Relaxed structures: La2O3

Superlattices of La2O3 and Y2O3 were built with (0001) interfaces. Each has n planes of La and then n of Y, and n was varied. Each stands free: its atoms and lattice relaxed, so the two kinds of layer share one in-plane lattice. The two pure crystals are given unstrained, in the same structure.

La2O3 (P-3m1), relaxed in optB88-vdW (VASP):
{"group": "P-3m1", "cell": {"a": 3.937, "c": 6.13}, "sites": [["La", "2d", "1/3", "2/3", 0.2456], ["O", "1a", 0, 0, 0], ["O", "2d", "1/3", "2/3", 0.6463]]}

La2O3 (P-3m1), relaxed in LDA (CP2K):
{"group": "P-3m1", "cell": {"a": 3.898, "c": 6.009}, "sites": [["La", "2d", "1/3", "2/3", 0.2451], ["O", "1a", 0, 0, 0], ["O", "2d", "1/3", "2/3", 0.646]]}

LaYO3 (P3m1), 1 + 1 superlattice, relaxed in r2SCAN (our DFT code):
{"group": "P3m1", "cell": {"a": 3.803, "c": 5.995}, "sites": [["La", "1c", "2/3", "1/3", 0.7679], ["O", "1a", 0, 0, 0.0028], ["O", "1b", "1/3", "2/3", 0.6325], ["O", "1c", "2/3", "1/3", 0.3354], ["Y", "1b", "1/3", "2/3", 0.2614]]}

LaYO3 (P3m1), 1 + 1 superlattice, relaxed in optB88-vdW (VASP):
{"group": "P3m1", "cell": {"a": 3.808, "c": 5.999}, "sites": [["La", "1c", "2/3", "1/3", 0.7685], ["O", "1a", 0, 0, 0.0026], ["O", "1b", "1/3", "2/3", 0.6328], ["O", "1c", "2/3", "1/3", 0.3352], ["Y", "1b", "1/3", "2/3", 0.261]]}

LaYO3 (P3m1), 1 + 1 superlattice, relaxed in BEEF-vdW (VASP):
{"group": "P3m1", "cell": {"a": 3.823, "c": 6.092}, "sites": [["La", "1c", "2/3", "1/3", 0.7686], ["O", "1a", 0, 0, 0.0006], ["O", "1b", "1/3", "2/3", 0.6324], ["O", "1c", "2/3", "1/3", 0.3348], ["Y", "1b", "1/3", "2/3", 0.2636]]}

LaYO3 (P3m1), 1 + 1 superlattice, relaxed in LDA (CP2K):
{"group": "P3m1", "cell": {"a": 3.761, "c": 5.857}, "sites": [["La", "1c", "2/3", "1/3", 0.7691], ["O", "1a", 0, 0, 0.0045], ["O", "1b", "1/3", "2/3", 0.6318], ["O", "1c", "2/3", "1/3", 0.3344], ["Y", "1b", "1/3", "2/3", 0.2602]]}

LaYO3 (P-3m1), 2 + 2 superlattice, relaxed in r2SCAN (our DFT code):
{"group": "P-3m1", "cell": {"a": 3.8, "c": 11.991}, "sites": [["La", "2d", "1/3", "2/3", 0.3648], ["O", "2c", 0, 0, 0.2354], ["O", "2d", "1/3", "2/3", 0.0712], ["O", "2d", "1/3", "2/3", 0.5751], ["Y", "2d", "1/3", "2/3", 0.883]]}

LaYO3 (P-3m1), 2 + 2 superlattice, relaxed in PBEsol (our DFT code):
{"group": "P-3m1", "cell": {"a": 3.777, "c": 11.833}, "sites": [["La", "2d", "1/3", "2/3", 0.3648], ["O", "2c", 0, 0, 0.2362], ["O", "2d", "1/3", "2/3", 0.0717], ["O", "2d", "1/3", "2/3", 0.5746], ["Y", "2d", "1/3", "2/3", 0.8824]]}

LaYO3 (P-3m1), 2 + 2 superlattice, relaxed in BEEF-vdW (VASP):
{"group": "P-3m1", "cell": {"a": 3.82, "c": 12.176}, "sites": [["La", "2d", "1/3", "2/3", 0.3651], ["O", "2c", 0, 0, 0.2357], ["O", "2d", "1/3", "2/3", 0.0708], ["O", "2d", "1/3", "2/3", 0.5756], ["Y", "2d", "1/3", "2/3", 0.8833]]}

LaYO3 (P3m1), 3 + 3 superlattice, relaxed in r2SCAN (our DFT code):
{"group": "P3m1", "cell": {"a": 3.804, "c": 17.939}, "sites": [["La", "1b", "1/3", "2/3", 0.75], ["La", "1c", "2/3", "1/3", 0.5747], ["La", "1c", "2/3", "1/3", 0.9306], ["O", "1a", 0, 0, 0.0144], ["O", "1a", 0, 0, 0.3268], ["O", "1a", 0, 0, 0.6596], ["O", "1b", "1/3", "2/3", 0.2202], ["O", "1b", "1/3", "2/3", 0.5327], ["O", "1b", "1/3", "2/3", 0.8887], ["O", "1c", "2/3", "1/3", 0.1247], ["O", "1c", "2/3", "1/3", 0.435], ["O", "1c", "2/3", "1/3", 0.7882], ["Y", "1b", "1/3", "2/3", 0.0958], ["Y", "1b", "1/3", "2/3", 0.4064], ["Y", "1c", "2/3", "1/3", 0.2521]]}

LaYO3 (P3m1), 3 + 3 superlattice, relaxed in BEEF-vdW (VASP):
{"group": "P3m1", "cell": {"a": 3.823, "c": 18.23}, "sites": [["La", "1b", "1/3", "2/3", 0.7502], ["La", "1c", "2/3", "1/3", 0.5751], ["La", "1c", "2/3", "1/3", 0.9302], ["O", "1a", 0, 0, 0.0137], ["O", "1a", 0, 0, 0.3268], ["O", "1a", 0, 0, 0.6597], ["O", "1b", "1/3", "2/3", 0.2194], ["O", "1b", "1/3", "2/3", 0.5334], ["O", "1b", "1/3", "2/3", 0.8886], ["O", "1c", "2/3", "1/3", 0.1246], ["O", "1c", "2/3", "1/3", 0.4358], ["O", "1c", "2/3", "1/3", 0.7876], ["Y", "1b", "1/3", "2/3", 0.0958], ["Y", "1b", "1/3", "2/3", 0.4075], ["Y", "1c", "2/3", "1/3", 0.2516]]}

Y2O3 (P-3m1), relaxed in optB88-vdW (VASP):
{"group": "P-3m1", "cell": {"a": 3.663, "c": 5.857}, "sites": [["O", "1a", 0, 0, 0], ["O", "2d", "1/3", "2/3", 0.6467], ["Y", "2d", "1/3", "2/3", 0.2487]]}

Y2O3 (P-3m1), relaxed in LDA (CP2K):
{"group": "P-3m1", "cell": {"a": 3.606, "c": 5.703}, "sites": [["O", "1a", 0, 0, 0], ["O", "2d", "1/3", "2/3", 0.6467], ["Y", "2d", "1/3", "2/3", 0.2481]]}
